Relaxed structures: Zr2Ti3N5

One point defect at a time was put into Zr2Ti3N5: Zr-on-Ti antisite (site 1 of 2); Zr vacancy. The perfect cell has 30 atoms. Its lattice was held, and the atoms relaxed.

Zr2Ti3N5 (C2/m), relaxed in r2SCAN (VASP):
{"group": "C2/m", "cell": {"a": 10.313, "b": 3.101, "c": 7.621, "beta": 119.47}, "sites": [["N", "2c", 0, 0, 0.5], ["N", "4i", 0.0911, 0.5, 0.8966], ["N", "4i", 0.1951, 0, 0.3059], ["Ti", "2a", 0, 0, 0], ["Ti", "4i", 0.1023, 0.5, 0.3958], ["Zr", "4i", 0.1998, 0, 0.7944]]}

Zr2Ti3N5 (C2/m), relaxed in PBEsol (VASP):
{"group": "C2/m", "cell": {"a": 10.233, "b": 3.076, "c": 7.56, "beta": 119.44}, "sites": [["N", "2c", 0, 0, 0.5], ["N", "4i", 0.0903, 0.5, 0.8962], ["N", "4i", 0.1945, 0, 0.3061], ["Ti", "2a", 0, 0, 0], ["Ti", "4i", 0.1017, 0.5, 0.3969], ["Zr", "4i", 0.2002, 0, 0.7953]]}

A neutral Zr-on-Ti antisite (site 1 of 2) in Zr2Ti3N5 (C2/m), 30-atom cell, relaxed in r2SCAN (VASP):
{"group": "C2/m", "cell": {"a": 10.313, "b": 9.303, "c": 7.621, "beta": 119.47}, "sites": [["N", "2c", 0, 0, 0.5], ["N", "4h", 0, 0.3345, 0.5], ["N", "4i", 0.0914, 0.5, 0.8969], ["N", "4i", 0.1989, 0, 0.3137], ["N", "8j", 0.0934, 0.1708, 0.8942], ["N", "8j", 0.1945, 0.3326, 0.3052], ["Ti", "4g", 0, 0.3366, 0], ["Ti", "4i", 0.1036, 0.5, 0.3964], ["Ti", "8j", 0.1033, 0.1684, 0.4], ["Zr", "2a", 0, 0, 0], ["Zr", "4i", 0.201, 0, 0.7927], ["Zr", "8j", 0.1976, 0.3328, 0.7927]]}

A neutral Zr-on-Ti antisite (site 1 of 2) in Zr2Ti3N5 (C2/m), 30-atom cell, relaxed in PBEsol (VASP):
{"group": "C2/m", "cell": {"a": 10.233, "b": 9.228, "c": 7.56, "beta": 119.44}, "sites": [["N", "2c", 0, 0, 0.5], ["N", "4h", 0, 0.3345, 0.5], ["N", "4i", 0.0907, 0.5, 0.8966], ["N", "4i", 0.1986, 0, 0.315], ["N", "8j", 0.0927, 0.1713, 0.8934], ["N", "8j", 0.194, 0.3328, 0.3056], ["Ti", "4g", 0, 0.3363, 0], ["Ti", "4i", 0.1024, 0.5, 0.3968], ["Ti", "8j", 0.1024, 0.1681, 0.4006], ["Zr", "2a", 0, 0, 0], ["Zr", "4i", 0.2014, 0, 0.794], ["Zr", "8j", 0.1986, 0.3332, 0.7937]]}

A neutral Zr vacancy in Zr2Ti3N5 (C2/m), 30-atom cell, relaxed in r2SCAN (VASP):
29
Lattice="5.1564 -4.6514 0.0002 5.1564 4.6514 0.0002 -3.7498 0 6.6348" pbc="T T T"
Ti 5.258 -1.63 0.066
Ti 0.102 0.08 0.066
Ti 5.112 1.55 0.125
N 3.825 -3.101 0.707
N 3.871 -0.042 0.655
N 3.871 3.142 0.655
Zr 2.341 -1.451 1.376
Zr 7.497 -0.1 1.377
N 5.999 -1.525 2.044
N 0.842 -0.025 2.044
N 6.038 1.55 2.004
Ti 4.817 -3.101 2.558
Ti 4.596 0.103 2.611
Ti 4.596 2.998 2.611
N 3.276 -1.546 3.334
N 3.276 4.647 3.334
N 3.268 1.55 3.359
Ti 1.771 -3.101 3.917
Ti 1.86 0.08 3.904
Ti 1.86 3.021 3.904
N 0.528 -1.559 4.606
N 5.684 0.009 4.607
N 0.542 1.55 4.612
Zr 4.227 -1.583 5.306
Zr -0.929 0.032 5.306
Zr 4.245 1.55 5.356
N 2.719 -3.101 5.88
N 2.748 -0.003 5.947
N 2.748 3.104 5.947

A neutral Zr vacancy in Zr2Ti3N5 (C2/m), 30-atom cell, relaxed in PBEsol (VASP):
29
Lattice="5.1164 -4.614 0.0021 5.1164 4.614 0.0021 -3.7183 0 6.5823" pbc="T T T"
Ti 5.205 -1.61 0.057
Ti 0.089 0.072 0.054
Ti 5.079 1.538 0.109
N 3.803 -3.076 0.706
N 3.84 -0.032 0.661
N 3.84 3.108 0.661
Zr 2.318 -1.45 1.359
Zr 7.434 -0.088 1.361
N 5.951 -1.521 2.026
N 0.835 -0.017 2.024
N 5.981 1.538 1.994
Ti 4.767 -3.076 2.551
Ti 4.566 0.089 2.601
Ti 4.566 2.987 2.601
N 3.256 -1.534 3.308
N -1.861 -0.004 3.306
N 3.239 1.538 3.316
Ti 1.777 -3.076 3.893
Ti 1.854 0.07 3.884
Ti 1.854 3.006 3.884
N 0.535 -1.542 4.569
N 5.651 0.004 4.572
N 0.547 1.538 4.576
Zr 4.2 -1.566 5.274
Zr -0.916 0.028 5.272
Zr 4.215 1.538 5.307
N 2.699 -3.076 5.846
N 2.716 -0.004 5.901
N 2.716 3.08 5.901
